Crystal record: Ti3TaCo4Ga4 (Pmm2)

This crystal was derived from Ti3TaCo4Al4 (Pmm2; itself made from TiAl2 by substitution) by replacing Al by Ga.

Method
The geometry is from PBEsol (our DFT code, 420 eV cutoff) under symmetry constraints. Single-point runs followed with the hybrid HISS (our DFT code).

Computing times, on virtual CPUs of a shared AMD EPYC server
Method | k-points | One run
PBEsol (our DFT code) | 9×9×3 | 2.1 min on 2 CPUs
r2SCAN (VASP) | 9×9×3 | not given
HISS (our DFT code) | 9×9×3 | 5.9 min on 16 CPUs
One run is the wall time to compute the 12-atom cell from scratch, at fixed geometry with those k-points, plus any analysis of its bands, orbitals and charges, which differs between methods.

HISS tends to make a metal's bands too wide and its moments too large, so a GGA is often nearer to measurement. HISS is a doubly range-separated hybrid on PBE, with exact exchange only at middle range. Bulk Ti3TaCo4Ga4 was computed with parallel spins. At its relaxed geometry under PBEsol, the lower of two antiparallel starts ends within 15 meV per magnetic atom, so the true order is left open.

Structure
The crystal is orthorhombic (Pmm2). Its primitive cell in JSON:
{"lattice_angstrom": [[-3.7289, 0.0, 0.0], [0.0, -3.6404, 0.0], [0.0, 0.0, 11.8132]], "species": ["Ga", "Ga", "Ga", "Ga", "Ti", "Ti", "Ti", "Co", "Co", "Co", "Co", "Ta"], "fractional": [[0.0, 0.5, 0.0086], [0.5, 0.5, 0.8278], [0.0, 0.0, 0.5056], [0.0, 0.5, 0.3326], [0.5, 0.0, 0.3395], [0.5, 0.0, 0.6572], [0.0, 0.0, 0.1632], [0.5, 0.0, 0.0004], [0.5, 0.5, 0.1625], [0.5, 0.5, 0.4994], [0.0, 0.5, 0.6636], [0.0, 0.0, 0.8395]]}

Properties
Method | Formation energy (eV/atom) | Spin moment per atom (μB) | Volume per atom (Å³)
PBEsol | −0.287 | 0.18 | 13.36
HISS | n/a | 0.68 | n/a

It has no band gap in PBEsol, and the states at the Fermi level are mainly Co d and Ti d. It has none in HISS either. r2SCAN-L in the program VASP has no result, as it failed a test of convergence. The hybrid HSE06 in our DFT code has no result, as it relaxes the parent to another structure.

Stability
At 0 K, the machine-learned potential MACE-MPA-0 finds it unstable, with imaginary vibration in a supercell of 48 atoms (down to 67i cm⁻¹).